Relaxed structures: In5P2AsSb2

Films of In5P2AsSb2 with (11-20) faces were cut to different thicknesses. Each has the bulk's composition, and bare surfaces. Indices refer to the conventional cell of the ordered crystal (R3m). The in-plane lattice was held at the bulk's, and all atoms relaxed.

The (11-20) surface of In5P2AsSb2 (R3m), 4.4 Å film, relaxed in r2SCAN:
20
Lattice="18.151 0.0022 0 -1.0604 7.5258 0 0 0 15.183" pbc="T T F"
Sb 15.12 3.332 6.004
Sb 7.613 4.612 5.995
As 11.899 0.206 6.263
P 4.412 1.613 6.457
P 0.227 6.321 6.482
In 14.213 0.965 7.247
In 17.552 4.055 7.242
In 10.028 5.418 7.234
In 6.686 2.299 7.316
In 2.505 6.938 7.363
In 3.036 3.175 7.82
In 18.082 0.292 7.941
In 10.558 1.655 7.949
In 13.683 4.728 7.936
In 6.156 6.062 7.867
P 0.758 2.558 8.701
P 3.882 5.375 8.726
As 11.368 3.969 8.92
Sb 8.143 0.849 9.188
Sb 14.59 7.095 9.179

The (11-20) surface of In5P2AsSb2 (R3m), 4.4 Å film, relaxed in PBEsol:
20
Lattice="18.0589 0.0041 0 -1.0542 7.4873 0 0 0 15.183" pbc="T T F"
Sb 15.05 3.311 6.005
Sb 7.578 4.583 5.997
As 11.842 0.203 6.251
P 4.387 1.61 6.441
P 0.228 6.287 6.463
In 9.974 5.394 7.249
In 14.138 0.965 7.263
In 6.648 2.289 7.328
In 17.464 4.037 7.254
In 2.492 6.907 7.365
In 3.019 3.164 7.818
In 17.991 0.293 7.929
In 10.501 1.65 7.934
In 13.611 4.709 7.92
In 6.121 6.032 7.855
P 0.755 2.543 8.72
P 3.86 5.354 8.742
As 11.315 3.947 8.932
Sb 8.106 0.839 9.186
Sb 14.523 7.055 9.178

The (11-20) surface of In5P2AsSb2 (R3m), 6.5 Å film, relaxed in r2SCAN:
30
Lattice="18.151 0.0022 0 -1.0604 7.5258 0 0 0 17.366" pbc="T T F"
Sb 15.011 3.513 6.057
Sb 7.364 4.937 6.062
As 11.719 0.379 6.278
P 4.132 1.827 6.424
P 0.156 6.392 6.429
In 14.227 0.922 6.776
In 6.562 2.364 6.811
In -0.496 3.988 6.943
In 10.03 5.421 6.89
In 2.549 6.938 6.99
Sb 8.101 0.939 8.683
In 10.94 1.298 8.683
P 0.734 2.516 8.683
In 3.311 2.859 8.683
As 11.374 3.967 8.683
In 14.06 4.255 8.683
P 3.829 5.449 8.683
In 6.419 5.705 8.683
Sb 14.656 7.022 8.683
In -0.676 7.421 8.683
In -0.496 3.988 10.423
In 2.549 6.938 10.376
In 10.03 5.421 10.476
In 14.227 0.922 10.59
In 6.562 2.364 10.555
P 4.132 1.827 10.942
P 0.156 6.392 10.937
As 11.719 0.379 11.088
Sb 15.011 3.513 11.309
Sb 7.364 4.937 11.304

The (11-20) surface of In5P2AsSb2 (R3m), 6.5 Å film, relaxed in PBEsol:
30
Lattice="18.0589 0.0041 0 -1.0542 7.4873 0 0 0 17.366" pbc="T T F"
Sb 14.933 3.503 6.064
Sb 7.324 4.92 6.074
As 11.657 0.385 6.277
P 4.1 1.83 6.422
P 0.147 6.367 6.424
In 14.159 0.923 6.802
In 6.524 2.358 6.839
In 9.976 5.398 6.912
In -0.497 3.973 6.965
In 2.532 6.91 7.01
Sb 8.069 0.924 8.683
In 10.9 1.273 8.683
P 0.733 2.496 8.683
In 3.301 2.838 8.683
As 11.323 3.935 8.683
In 14 4.209 8.683
P 3.809 5.418 8.683
In 6.388 5.661 8.683
Sb 14.596 6.971 8.683
In -0.655 7.374 8.683
In -0.497 3.973 10.401
In 2.532 6.91 10.356
In 6.524 2.358 10.527
In 9.976 5.398 10.454
In 14.159 0.923 10.564
P 4.1 1.83 10.944
P 0.147 6.367 10.942
As 11.657 0.385 11.089
Sb 14.933 3.503 11.302
Sb 7.324 4.92 11.292

The (11-20) surface of In5P2AsSb2 (R3m), 8.7 Å film, relaxed in r2SCAN:
40
Lattice="18.151 0.0022 0 -1.0604 7.5258 0 0 0 19.549" pbc="T T F"
Sb 15.088 3.481 5.915
Sb 7.352 4.91 5.923
As 11.712 0.395 6.268
P 4.154 1.803 6.467
P 0.127 6.401 6.503
In 14.193 1 6.871
In 6.562 2.418 6.924
In 9.927 5.482 6.982
In -0.54 4.018 7.107
In 2.483 6.969 7.184
In 13.942 4.388 8.36
In 6.313 5.803 8.423
In 10.876 1.399 8.575
In 3.293 2.909 8.613
In -0.785 7.505 8.628
As 11.318 4.042 8.699
Sb 8.065 0.978 8.771
P 0.731 2.562 8.773
P 3.777 5.48 8.775
Sb 14.561 7.096 8.787
P 4.307 1.717 10.774
Sb 15.092 3.333 10.762
Sb 7.535 4.741 10.778
P 0.201 6.325 10.776
As 11.848 0.279 10.85
In -0.255 3.743 10.921
In 2.763 6.672 10.936
In 10.346 5.162 10.974
In 6.843 2.04 11.126
In 14.472 0.625 11.189
In -0.01 0.255 12.442
In 3.013 3.207 12.365
In 10.457 1.719 12.567
In 6.032 6.181 12.625
In 13.663 4.763 12.678
P 0.657 2.638 13.046
P 3.624 5.566 13.082
As 11.182 4.158 13.281
Sb 7.882 1.147 13.626
Sb 14.558 7.244 13.634

The (11-20) surface of In5P2AsSb2 (R3m), 8.7 Å film, relaxed in PBEsol:
40
Lattice="18.0589 0.0041 0 -1.0542 7.4873 0 0 0 19.549" pbc="T T F"
Sb 15.023 3.459 5.917
Sb 7.314 4.881 5.928
As 11.65 0.401 6.273
P 4.132 1.799 6.475
P 0.114 6.374 6.511
In 14.12 1.005 6.914
In 6.53 2.411 6.97
In 9.864 5.464 7.013
In -0.542 4.002 7.141
In 2.461 6.941 7.217
In 13.875 4.364 8.34
In 6.281 5.77 8.413
In 10.829 1.39 8.582
In 3.283 2.892 8.623
In -0.78 7.465 8.64
As 11.265 4.02 8.705
Sb 8.032 0.967 8.8
P 0.733 2.544 8.784
P 3.76 5.449 8.784
Sb 14.488 7.056 8.818
Sb 15.015 3.313 10.731
Sb 7.505 4.71 10.749
As 11.792 0.277 10.844
P 4.287 1.705 10.765
P 0.206 6.287 10.765
In -0.253 3.722 10.908
In 2.756 6.635 10.926
In 10.302 5.133 10.967
In 6.808 2.026 11.136
In 14.402 0.62 11.209
In 2.988 3.198 12.332
In -0.015 0.258 12.408
In 10.391 1.72 12.536
In 13.593 4.749 12.635
In 6.002 6.155 12.579
P 0.641 2.63 13.038
P 3.605 5.542 13.074
As 11.123 4.144 13.276
Sb 7.842 1.138 13.621
Sb 14.496 7.202 13.632
